Relaxed structures: Cr2NiB2

In Cr2NiB2, one B atom in 16 was replaced by C or N. All runs used one cell of 40 atoms, in which the atoms and the lattice relaxed.

Cr2NiB2 (P4/mbm), relaxed in r2SCAN:
{"group": "P4/mbm", "cell": {"a": 5.373, "c": 2.976}, "sites": [["B", "4h", 0.1162, 0.6162, 0.5], ["Cr", "4g", 0.1752, 0.3248, 0], ["Ni", "2b", 0, 0, 0.5]]}

Cr2NiB2 (P4/mbm), relaxed in PBEsol:
{"group": "P4/mbm", "cell": {"a": 5.349, "c": 2.981}, "sites": [["B", "4h", 0.1164, 0.6164, 0.5], ["Cr", "4g", 0.1745, 0.3255, 0], ["Ni", "2b", 0, 0, 0.5]]}

Cr2NiB2 (P4/mbm), relaxed in r2SCAN+rVV10:
{"group": "P4/mbm", "cell": {"a": 5.363, "c": 2.971}, "sites": [["B", "4h", 0.1163, 0.6163, 0.5], ["Cr", "4g", 0.1752, 0.3248, 0], ["Ni", "2b", 0, 0, 0.5]]}

C substituting for B in Cr2NiB2 (P4/mbm), 1 in 16, relaxed in r2SCAN:
{"group": "Imm2", "cell": {"a": 7.603, "b": 11.91, "c": 7.568}, "sites": [["B", "2a", 0, 0, 0.6142], ["B", "2b", 0, 0.5, 0.3833], ["B", "2b", 0, 0.5, 0.6159], ["B", "4c", 0.1157, 0.5, 0.9987], ["B", "4c", 0.1165, 0, 0.9989], ["B", "4d", 0, 0.2499, 0.6159], ["B", "4d", 0, 0.251, 0.3831], ["B", "8e", 0.1161, 0.2491, 0.0022], ["C", "2a", 0, 0, 0.3912], ["Cr", "4d", 0, 0.1199, 0.1817], ["Cr", "4d", 0, 0.1262, 0.826], ["Cr", "4d", 0, 0.3728, 0.8252], ["Cr", "4d", 0, 0.3766, 0.1748], ["Cr", "8e", 0.1734, 0.1243, 0.4974], ["Cr", "8e", 0.1751, 0.3752, 0.4994], ["Ni", "4c", 0.2437, 0.5, 0.7491], ["Ni", "4c", 0.2477, 0, 0.7486], ["Ni", "8e", 0.2484, 0.2504, 0.2489]]}

C substituting for B in Cr2NiB2 (P4/mbm), 1 in 16, relaxed in PBEsol:
{"group": "Imm2", "cell": {"a": 7.568, "b": 11.924, "c": 7.534}, "sites": [["B", "2a", 0, 0, 0.3833], ["B", "2a", 0, 0, 0.6165], ["B", "2b", 0, 0.5, 0.385], ["B", "4c", 0.116, 0, 0.0016], ["B", "4c", 0.1168, 0.5, 0.0014], ["B", "4d", 0, 0.2491, 0.6175], ["B", "4d", 0, 0.2502, 0.3841], ["B", "8e", 0.1164, 0.2508, 0.9975], ["C", "2b", 0, 0.5, 0.609], ["Cr", "4d", 0, 0.1231, 0.8258], ["Cr", "4d", 0, 0.1274, 0.1742], ["Cr", "4d", 0, 0.3736, 0.1734], ["Cr", "4d", 0, 0.3803, 0.8191], ["Cr", "8e", 0.1726, 0.3759, 0.5028], ["Cr", "8e", 0.1744, 0.1247, 0.5005], ["Ni", "4c", 0.2442, 0, 0.2505], ["Ni", "4c", 0.2476, 0.5, 0.2513], ["Ni", "8e", 0.2483, 0.2495, 0.7511]]}

C substituting for B in Cr2NiB2 (P4/mbm), 1 in 16, relaxed in r2SCAN+rVV10:
{"group": "Imm2", "cell": {"a": 7.589, "b": 11.889, "c": 7.555}, "sites": [["B", "2a", 0, 0, 0.6144], ["B", "2b", 0, 0.5, 0.3832], ["B", "2b", 0, 0.5, 0.6162], ["B", "4c", 0.1158, 0.5, 0.9987], ["B", "4c", 0.1167, 0, 0.9989], ["B", "4d", 0, 0.2499, 0.616], ["B", "4d", 0, 0.251, 0.383], ["B", "8e", 0.1162, 0.2491, 0.0021], ["C", "2a", 0, 0, 0.3909], ["Cr", "4d", 0, 0.1201, 0.1815], ["Cr", "4d", 0, 0.1261, 0.8259], ["Cr", "4d", 0, 0.3729, 0.8252], ["Cr", "4d", 0, 0.3765, 0.1748], ["Cr", "8e", 0.1734, 0.1243, 0.4974], ["Cr", "8e", 0.1751, 0.3753, 0.4994], ["Ni", "4c", 0.244, 0.5, 0.7492], ["Ni", "4c", 0.2479, 0, 0.7486], ["Ni", "8e", 0.2485, 0.2504, 0.2489]]}

N substituting for B in Cr2NiB2 (P4/mbm), 1 in 16, relaxed in r2SCAN:
{"group": "Imm2", "cell": {"a": 7.621, "b": 11.918, "c": 7.558}, "sites": [["B", "2a", 0, 0, 0.6201], ["B", "2b", 0, 0.5, 0.3816], ["B", "2b", 0, 0.5, 0.613], ["B", "4c", 0.1154, 0.5, 0.9965], ["B", "4c", 0.1171, 0, 0.9996], ["B", "4d", 0, 0.2497, 0.6156], ["B", "4d", 0, 0.2511, 0.3822], ["B", "8e", 0.1158, 0.2485, 0.0041], ["Cr", "4d", 0, 0.1162, 0.187], ["Cr", "4d", 0, 0.1273, 0.8283], ["Cr", "4d", 0, 0.3708, 0.8248], ["Cr", "4d", 0, 0.3779, 0.174], ["Cr", "8e", 0.1729, 0.1242, 0.4959], ["Cr", "8e", 0.1747, 0.3749, 0.4976], ["N", "2a", 0, 0, 0.4034], ["Ni", "4c", 0.2349, 0.5, 0.7452], ["Ni", "4c", 0.2457, 0, 0.7474], ["Ni", "8e", 0.2472, 0.2505, 0.2476]]}

N substituting for B in Cr2NiB2 (P4/mbm), 1 in 16, relaxed in PBEsol:
{"group": "Imm2", "cell": {"a": 7.588, "b": 11.922, "c": 7.525}, "sites": [["B", "2a", 0, 0, 0.6213], ["B", "2b", 0, 0.5, 0.3821], ["B", "2b", 0, 0.5, 0.614], ["B", "4c", 0.1156, 0.5, 0.9959], ["B", "4c", 0.1175, 0, 0.999], ["B", "4d", 0, 0.2495, 0.6152], ["B", "4d", 0, 0.2509, 0.3813], ["B", "8e", 0.1162, 0.2487, 0.0047], ["Cr", "4d", 0, 0.1155, 0.1866], ["Cr", "4d", 0, 0.1278, 0.8289], ["Cr", "4d", 0, 0.3702, 0.8253], ["Cr", "4d", 0, 0.3786, 0.1736], ["Cr", "8e", 0.1721, 0.1237, 0.4956], ["Cr", "8e", 0.174, 0.3749, 0.4976], ["N", "2a", 0, 0, 0.4026], ["Ni", "4c", 0.2349, 0.5, 0.7455], ["Ni", "4c", 0.2454, 0, 0.7477], ["Ni", "8e", 0.2469, 0.2505, 0.2476]]}

N substituting for B in Cr2NiB2 (P4/mbm), 1 in 16, relaxed in r2SCAN+rVV10:
{"group": "Imm2", "cell": {"a": 7.606, "b": 11.895, "c": 7.544}, "sites": [["B", "2a", 0, 0, 0.3867], ["B", "2a", 0, 0, 0.6185], ["B", "2b", 0, 0.5, 0.3797], ["B", "4c", 0.1155, 0, 0.0035], ["B", "4c", 0.1173, 0.5, 0.0005], ["B", "4d", 0, 0.2489, 0.618], ["B", "4d", 0, 0.2503, 0.3843], ["B", "8e", 0.116, 0.2515, 0.996], ["Cr", "4d", 0, 0.1221, 0.8259], ["Cr", "4d", 0, 0.1292, 0.1752], ["Cr", "4d", 0, 0.3727, 0.1718], ["Cr", "4d", 0, 0.3838, 0.813], ["Cr", "8e", 0.1729, 0.3758, 0.5041], ["Cr", "8e", 0.1747, 0.1251, 0.5024], ["N", "2b", 0, 0.5, 0.5973], ["Ni", "4c", 0.2351, 0, 0.2547], ["Ni", "4c", 0.2458, 0.5, 0.2525], ["Ni", "8e", 0.2473, 0.2495, 0.7524]]}
